Ta4Rh5In (P4/mmm)

The starting structure is a calculated one from the Alexandria database (agm006120711).

Method
We optimised the atoms and lattice with plane-wave r2SCAN in our DFT code, keeping the symmetry. We then ran the hybrid HSE06 (our DFT code) on the result. For comparison we relaxed it with PBEsol (our DFT code) and the machine-learned potential MACE-MPA-0.

Computing times, on virtual CPUs of a shared AMD EPYC server
Method | k-points | One run
r2SCAN (our DFT code) | 11×11×2 | 62 s on 1 CPU
r2SCAN (VASP) | 11×11×2 | not given
PBEsol (our DFT code) | 11×11×2 | 44 s on 1 CPU
MS0 (VASP) | 11×11×2 | not given
r2SCAN+SOC (our DFT code) | 11×11×2 | 84 s on 2 CPUs
HSE06 (our DFT code) | 10×10×2 | 68 s on 6 CPUs
MACE-MPA-0 | n/a | under 1 s on 1 CPU
One run is the wall time to compute the 10-atom cell from scratch, at fixed geometry with those k-points, plus any analysis of its bands, orbitals and charges, which differs between methods.

HSE06 tends to make a metal's bands too wide and its moments too large, so a GGA is often nearer to measurement. The density of states is a broadened average over interpolated bands, and can be 20% or more from the value at the Fermi level itself.

Structure
The crystal is tetragonal, P4/mmm (No. 123), with a = 2.892 Å, c = 18.872 Å. Its sites are Rh 1c (1/2, 1/2, 0), 2h (1/2, 1/2, 0.2002), 2h (1/2, 1/2, 0.3971); In 1b (0, 0, 1/2); Ta 2g (0, 0, 0.1001), 2g (0, 0, 0.3002).

Properties
Formation energy (eV/atom): r2SCAN gives −0.503, PBEsol gives −0.475, MACE-MPA-0 gives −0.465
Volume per atom (Å³): r2SCAN gives 15.78, PBEsol gives 15.54, MACE-MPA-0 gives 16.22
Bulk modulus (GPa): PBEsol gives 237, MACE-MPA-0 gives 198
Density of states at E_F (states/eV per atom): r2SCAN gives 0.69, HSE06 gives 0.58, PBEsol gives 0.71
Highest phonon at Γ (cm⁻¹): PBEsol gives 201, MACE-MPA-0 gives 170

It has no band gap in r2SCAN, and the states at the Fermi level are mainly Ta d and Rh d. It has none in HSE06 either.

Stability
At 0 K, PBEsol finds no imaginary vibration at the zone centre.